Monoclinic TaWPtS6 from first principles

TaWPtS6 was modelled from TaWMoS6 (Cm; itself made from WS2 by substitution) by replacing Mo by Pt.

We optimised the atoms and lattice with plane-wave r2SCAN+D3(BJ) in VASP, keeping the symmetry. For comparison we relaxed it with rev-vdW-DF2 (VASP).

Computing times, on virtual CPUs of a shared Intel Xeon server
Method | k-points | One run
r2SCAN+D3(BJ) (VASP) | 9×9×9 | not given
r2SCAN+D3(BJ) (GPAW) | 9×9×9 | 23 min on 8 CPUs
rev-vdW-DF2 (VASP) | 9×9×9 | not given
One run is the wall time to compute the 9-atom cell from scratch, at fixed geometry with those k-points, plus any analysis of its bands, orbitals and charges, which differs between methods.

An atom moved by 0.8 Å as the cell relaxed, so its bonds may not be those that it was built with. The cell's proportions changed by 23% as it relaxed. The formation energy's elemental references include the S8 molecule. The density of states is a broadened average over interpolated bands, and can be 20% or more from the value at the Fermi level itself. A review of the runs doubts the density of states, as the average over energy may be far from the value at the Fermi level itself, and can even change the other way.

The crystal is monoclinic (Cm). Its primitive cell in JSON:
{"lattice_angstrom": [[-3.3469, 0.0, 0.0], [1.6734, -5.9565, -0.594], [1.6734, -0.4486, 8.5586]], "species": ["S", "S", "S", "S", "S", "S", "Pt", "Ta", "W"], "fractional": [[0.1941, 0.1665, 0.2218], [0.9635, 0.6677, 0.2592], [0.8859, 0.2422, 0.5297], [0.662, 0.7398, 0.5841], [0.6052, 0.3421, 0.8684], [0.3682, 0.8193, 0.9171], [0.0136, 0.0916, 0.9356], [0.3481, 0.0236, 0.6727], [0.6341, 0.9254, 0.3427]]}

Property | r2SCAN+D3(BJ) | rev-vdW-DF2
Formation energy (eV/atom) | −0.785 | −0.758
Volume per atom (Å³) | 19.06 | 18.99
Density of states at E_F (states/eV per atom) | 0.38 | 0.45

It has no band gap in r2SCAN+D3(BJ), and the states at the Fermi level are mainly S p and W d.